Computed properties of Al3BiSb2O6 (C2/m)

Al3BiSb2O6 was modelled from AlBiS2 (C2/c) by replacing S by O, then replacing 66.7% of the Bi by Sb in an ordered pattern.

We optimised the atoms and lattice with plane-wave PBEsol, keeping the symmetry. For comparison we relaxed it with the machine-learned potential MACE-MPA-0.

Computing times, on virtual CPUs of a shared AMD EPYC server
Method | k-points | One run
PBEsol | 7×7×5 | 44 s on 1 CPU
r2SCAN | 7×7×5 | 46 s on 1 CPU
HSE06 | 7×7×5 | 48 s on 6 CPUs
MACE-MPA-0 | n/a | under 1 s on 1 CPU
One run is the wall time to compute the 12-atom cell from scratch, at fixed geometry with those k-points, plus any analysis of its bands, orbitals and charges, which differs between methods.

PBEsol: This metal's shear constants change too much with the k-mesh or smearing to give. The density of states is a broadened average over interpolated bands, and can be 20% or more from the value at the Fermi level itself.

The crystal is monoclinic, C2/m (No. 12), with a = 5.254 Å, b = 9.099 Å, c = 6.794 Å, β = 104.9°. Its sites are Al 4h (0, 0.333, 1/2), 2c (0, 0, 1/2); O 8j (0.118, 0.168, 0.356), 4i (0.623, 0, 0.363); Sb 4g (0, 0.167, 0); Bi 2b (0, 1/2, 0).

Property | Method and value
Formation energy (eV/atom) | PBEsol gives −1.982, MACE-MPA-0 gives −2.046
Volume per atom (Å³) | PBEsol gives 13.08, MACE-MPA-0 gives 13.38
Bulk modulus (GPa) | PBEsol gives 150, MACE-MPA-0 gives 146
Density of states within 0.4 eV of E_F (states/eV per atom) | PBEsol gives 0.15

It has no band gap in PBEsol, and the states at the Fermi level are mainly Sb p and O p. It has none in HSE06 either.

At 0 K, PBEsol finds no imaginary vibration at the zone centre, though r2SCAN in a DFT program finds it unstable, with imaginary vibration at the zone centre (down to 47i cm⁻¹).